CoRhAl (F-43m)

CoRhAl was modelled from CoCuAl (I-4m2; itself made from Al2Cu by substitution) by replacing Cu by Rh.

r2SCAN: meta-GGA DFT (VASP), gave the structure
PBEsol: plane-wave DFT (VASP), relaxed for itself
PET-OMat-S: machine-learned potential, relaxed for itself

Computing times, on virtual CPUs of a shared AMD EPYC server
Method | k-points | One run
r2SCAN (VASP) | 14×14×14 | not given
r2SCAN (GPAW) | 14×14×14 | 3 min on 8 CPUs
PBEsol (VASP) | 14×14×14 | not given
RPA@PBEsol (VASP) | n/a | not given
PET-OMat-S | n/a | under 1 s on 1 CPU
PBEsol+DMFT (w2dynamics) | 18×18×18 | not given
One run is the wall time to compute the 3-atom cell from scratch, at fixed geometry with those k-points, plus any analysis of its bands, orbitals and charges, which differs between methods. The RPA's time for a cell covers about twenty starts of its program, on the primitive cell and several k-meshes, which count as one run. DMFT's k-points and times are for primitive cells, which can have fewer atoms, and one run covers its bands and all the iterations of its loop.

r2SCAN tends to overstate a metal's moments. The density of states is a broadened average over interpolated bands, and can be 20% or more from the value at the Fermi level itself. Bulk CoRhAl was computed with parallel spins. At its relaxed geometry under PBEsol, one antiparallel start ends about 65 meV per magnetic atom higher, and no other order was tried. That test may not hold for r2SCAN, which finds much larger moments.

The crystal is cubic (F-43m). Its primitive cell in JSON:
{"lattice_angstrom": [[-2.0298, 2.0298, 2.8706], [2.0298, -2.0298, 2.8706], [2.0298, 2.0298, -2.8706]], "species": ["Al", "Co", "Rh"], "fractional": [[0.25, 0.75, 0.5], [0.75, 0.25, 0.5], [0.5, 0.5, 0.0]]}

Formation energy (eV/atom): r2SCAN gives −0.160, PBEsol gives −0.037, PET-OMat-S gives −0.083
Spin moment per atom (μB): r2SCAN gives 0.79, PBEsol gives 0.67
Volume per atom (Å³): r2SCAN gives 15.77, PBEsol gives 15.13, PET-OMat-S gives 15.75
Bulk modulus (GPa): PET-OMat-S gives 134
Density of states at E_F (states/eV per atom): r2SCAN gives 0.64, PBEsol gives 0.87

It has no band gap in r2SCAN, and the states at the Fermi level are mainly Co d and Rh d. Dynamical mean-field theory (PBEsol+DMFT in w2dynamics; U = 7.3 eV and J = 0.88 eV on Co d; U = 4.5 eV and J = 0.67 eV on Rh d) describes the paramagnet at 600 K. Such results depend on U and J. The paramagnet is a metal whose quasiparticles are damped, so its mass enhancement is rough. It has a mass enhancement of 5.9 and unscreened d moments of up to 1.6 μB.

At 0 K, PET-OMat-S finds no imaginary vibration in a supercell of 24 atoms. The RPA's numerical error is about 5 meV per atom in a crystal with a clear gap and 15 in one without (40 in a magnetic metal), or at times three times that, so it doesn't resolve smaller differences. Its formation energies count from magnetic elements whose own energies can be 0.1 to 0.2 eV per atom off. In RPA@PBEsol (VASP), at the r2SCAN geometry and so with some strain energy, this crystal's formation energy from the elements is −0.082 eV/atom.